Monoclinic Zr2TaSe4Te2 from first principles

Zr2TaSe4Te2 was derived from Hf2TaSe4Te2 (C2/m; itself made from HfSe2 by substitution) by replacing Hf by Zr.

rVV10: plane-wave DFT (our DFT code), gave the structure
HSE06+D3(BJ): hybrid DFT (our DFT code), relaxed for itself
r2SCAN+D3(BJ): meta-GGA DFT (our DFT code), relaxed for itself

Computing times, on virtual CPUs of a shared AMD EPYC server
Method | k-points | One run
rVV10 (our DFT code) | 9×9×4 | 1.8 min on 1 CPU
M11-L (VASP) | 9×9×4 | not given
r2SCAN+D3(BJ) (our DFT code) | 9×9×4 | 79 s on 2 CPUs
HISS (our DFT code) | 9×9×4 | 59 s on 16 CPUs
HSE06+D3(BJ) (our DFT code) | 9×9×4 | 58 s on 12 CPUs
One run is the wall time to compute the 9-atom cell from scratch, at fixed geometry with those k-points, plus any analysis of its bands, orbitals and charges, which differs between methods.

HSE06+D3(BJ) (our DFT code): In tests on layered crystals, this functional made a layer's own lattice about 1% too small, and put the layers about 3% too close. HSE06+D3(BJ) tends to make a metal's bands too wide and its moments too large, so a GGA is often nearer to measurement. The density of states is a broadened average over interpolated bands, and can be 20% or more from the value at the Fermi level itself. The geometry comes from the rVV10 functional, which tends to make lattice constants too large, by up to about 3%.

data_Zr2TaSe4Te2
_symmetry_space_group_name_H-M 'C2/m'
_symmetry_Int_Tables_number 12
_cell_length_a 14.421
_cell_length_b 3.776
_cell_length_c 9.447
_cell_angle_alpha 90
_cell_angle_beta 108.87
_cell_angle_gamma 90
loop_
_atom_site_label
_atom_site_fract_x
_atom_site_fract_y
_atom_site_fract_z
Se1 0.5304 0 0.321
Se2 0.1354 0 0.0244
Te1 0.2066 0 0.6319
Zr1 0.3369 0 0.1605
Ta1 0 0 0.5

Formation energy (eV/atom): rVV10 gives −0.924, HSE06+D3(BJ) gives −1.121, r2SCAN+D3(BJ) gives −1.142
Volume per atom (Å³): rVV10 gives 27.04, HSE06+D3(BJ) gives 24.00, r2SCAN+D3(BJ) gives 26.39
Bulk modulus (GPa): r2SCAN+D3(BJ) gives 30
Density of states at E_F (states/eV per atom): rVV10 gives 0.44, HSE06+D3(BJ) gives 0.27, r2SCAN+D3(BJ) gives 0.36
Shear modulus (GPa): r2SCAN+D3(BJ) gives 22

It has no band gap in rVV10, and the states at the Fermi level are mainly Ta d and Zr d. It has none in HISS or HSE06+D3(BJ) either. With 12×12×5 k-points in place of 9×9×4, rVV10 gives a density of states at E_F of 0.40 states/eV per atom.

At 0 K, rVV10 finds no imaginary vibration at the zone centre.